Relaxed structures: VSe2

One point defect at a time was put into strained VSe2: V vacancy; Se vacancy; B interstitial. The perfect cell has 24 atoms. Its lattice was held, and the atoms relaxed.

A neutral V vacancy in VSe2 (P-3m1), under +1.5% of biaxial strain in the (0001) plane, 24-atom cell, spin-polarized, relaxed in PBE+D3(BJ):
{"group": "P-3m1", "cell": {"a": 6.685, "c": 11.825}, "sites": [["Se", "2d", "1/3", "2/3", 0.1316], ["Se", "2d", "1/3", "2/3", 0.6334], ["Se", "6i", 0.1646, 0.3293, 0.8756], ["Se", "6i", 0.1667, 0.3334, 0.3681], ["V", "1b", 0, 0, 0.5], ["V", "3e", 0, 0.5, 0], ["V", "3f", 0, 0.5, 0.5]]}

A neutral B interstitial in VSe2 (P-3m1), under +1.5% of biaxial strain in the (0001) plane, 24-atom cell, spin-polarized, relaxed in PBE+D3(BJ):
{"group": "P3m1", "cell": {"a": 6.685, "c": 11.825}, "sites": [["B", "1c", "2/3", "1/3", 0.9525], ["Se", "1a", 0, 0, 0.3693], ["Se", "1a", 0, 0, 0.8537], ["Se", "1c", "2/3", "1/3", 0.1191], ["Se", "1c", "2/3", "1/3", 0.6323], ["Se", "3d", 0.0033, 0.5016, 0.8752], ["Se", "3d", 0.1661, 0.3321, 0.1418], ["Se", "3d", 0.1678, 0.3356, 0.6313], ["Se", "3d", 0.5011, 0.0021, 0.3691], ["V", "1b", "1/3", "2/3", 0.0084], ["V", "1b", "1/3", "2/3", 0.4974], ["V", "3d", 0.2783, 0.1391, 0.0037], ["V", "3d", 0.3315, 0.1658, 0.5014]]}
